Relaxed structures: Sr2Pt4Ga3Sn

One point defect at a time was put into Sr2Pt4Ga3Sn: Pt vacancy (site 1 of 3); Sn-on-Pt antisite (site 3 of 3); Sn interstitial. The perfect cell has 30 atoms. Its lattice was held, and the atoms relaxed.

Sr2Pt4Ga3Sn (P-4m2), relaxed in r2SCAN:
{"group": "P-4m2", "cell": {"a": 4.495, "c": 10.199}, "sites": [["Ga", "1c", 0.5, 0.5, 0.5], ["Ga", "2g", 0, 0.5, 0.1173], ["Pt", "1a", 0, 0, 0], ["Pt", "1b", 0.5, 0.5, 0], ["Pt", "2g", 0, 0.5, 0.3632], ["Sn", "1d", 0, 0, 0.5], ["Sr", "2g", 0, 0.5, 0.7613]]}

Sr2Pt4Ga3Sn (P-4m2), relaxed in PBEsol:
{"group": "P-4m2", "cell": {"a": 4.456, "c": 10.196}, "sites": [["Ga", "1c", 0.5, 0.5, 0.5], ["Ga", "2g", 0, 0.5, 0.1183], ["Pt", "1a", 0, 0, 0], ["Pt", "1b", 0.5, 0.5, 0], ["Pt", "2g", 0, 0.5, 0.3624], ["Sn", "1d", 0, 0, 0.5], ["Sr", "2g", 0, 0.5, 0.7612]]}

A neutral Pt vacancy (site 1 of 3) in Sr2Pt4Ga3Sn (P-4m2), 30-atom cell, relaxed in r2SCAN:
{"group": "C222", "cell": {"a": 6.357, "b": 19.071, "c": 10.199}, "sites": [["Ga", "2c", 0, 0.5, 0.5], ["Ga", "4h", 0, 0.1645, 0.5], ["Ga", "4k", 0.25, 0.25, 0.1245], ["Ga", "8l", 0.2425, 0.0831, 0.8923], ["Pt", "2b", 0, 0.5, 0], ["Pt", "4g", 0, 0.1708, 0], ["Pt", "4g", 0, 0.3312, 0], ["Pt", "4k", 0.25, 0.25, 0.3706], ["Pt", "8l", 0.2471, 0.0817, 0.6441], ["Sn", "2d", 0, 0, 0.5], ["Sn", "4h", 0, 0.3377, 0.5], ["Sr", "4k", 0.25, 0.25, 0.7571], ["Sr", "8l", 0.2489, 0.4174, 0.2345]]}

A neutral Pt vacancy (site 1 of 3) in Sr2Pt4Ga3Sn (P-4m2), 30-atom cell, relaxed in PBEsol:
{"group": "C222", "cell": {"a": 6.301, "b": 18.904, "c": 10.196}, "sites": [["Ga", "2c", 0, 0.5, 0.5], ["Ga", "4h", 0, 0.1644, 0.5], ["Ga", "4k", 0.25, 0.25, 0.1261], ["Ga", "8l", 0.2375, 0.0822, 0.893], ["Pt", "2b", 0, 0.5, 0], ["Pt", "4g", 0, 0.1721, 0], ["Pt", "4g", 0, 0.3323, 0], ["Pt", "4k", 0.25, 0.25, 0.3703], ["Pt", "8l", 0.2465, 0.0816, 0.6456], ["Sn", "2d", 0, 0, 0.5], ["Sn", "4h", 0, 0.338, 0.5], ["Sr", "4k", 0.25, 0.25, 0.7574], ["Sr", "8l", 0.2466, 0.4172, 0.2348]]}

A neutral Sn-on-Pt antisite (site 3 of 3) in Sr2Pt4Ga3Sn (P-4m2), 30-atom cell, relaxed in r2SCAN:
30
Lattice="4.4951 4.4951 0 -8.9901 4.4951 0 0 0 10.1995" pbc="T T T"
Pt -2.398 2.296 0.035
Pt -0.05 4.638 0.016
Pt -6.593 6.694 0.035
Pt -4.445 8.847 0.016
Ga 2.248 4.495 1.146
Ga -6.72 4.468 1.208
Ga -2.27 4.522 1.208
Sr 0 2.248 2.445
Sr -4.52 2.263 2.44
Sr -4.47 6.727 2.44
Pt 2.248 4.495 3.649
Pt -6.736 4.511 3.691
Pt -2.254 4.479 3.691
Ga -2.349 2.233 4.99
Sn 0.003 4.519 5.038
Ga -6.641 6.757 4.99
Sn -4.498 8.966 5.038
Sn -4.495 4.495 5.09
Ga -2.248 6.743 5.066
Pt -0.018 6.732 6.445
Pt -4.477 6.754 6.445
Sn 0 2.248 6.748
Sr -6.708 4.475 7.742
Sr -2.283 4.515 7.742
Sr 2.248 4.495 7.824
Ga -4.54 2.293 8.909
Ga -4.45 6.697 8.909
Ga 0 2.248 9.444
Pt -4.495 4.495 10.176
Pt -2.248 6.743 10.175

A neutral Sn-on-Pt antisite (site 3 of 3) in Sr2Pt4Ga3Sn (P-4m2), 30-atom cell, relaxed in PBEsol:
30
Lattice="4.4558 4.4558 0 -8.9116 4.4558 0 0 0 10.1956" pbc="T T T"
Pt -2.393 2.289 0.034
Pt -0.063 4.615 0.014
Pt -6.519 6.622 0.034
Pt -4.393 8.752 0.014
Ga 2.228 4.456 1.134
Ga -6.655 4.423 1.229
Ga -2.256 4.488 1.229
Sr -4.476 2.238 2.45
Sr 0 2.228 2.435
Sr -4.436 6.673 2.45
Pt 2.228 4.456 3.622
Pt -2.232 4.441 3.69
Pt -6.679 4.471 3.69
Ga -2.311 2.209 4.99
Sn 0.012 4.456 5.037
Sn 4.444 4.456 5.037
Ga -6.601 6.703 4.99
Sn -4.456 4.456 5.089
Ga -2.228 6.684 5.063
Pt -4.446 6.704 6.435
Pt -0.01 6.663 6.435
Sn 0 2.228 6.78
Sr -6.65 4.434 7.733
Sr -2.262 4.478 7.733
Sr 2.228 4.456 7.836
Ga -4.507 2.281 8.879
Ga -4.404 6.63 8.879
Ga 0 2.228 9.46
Pt -4.456 4.456 10.172
Pt -2.228 6.684 10.17
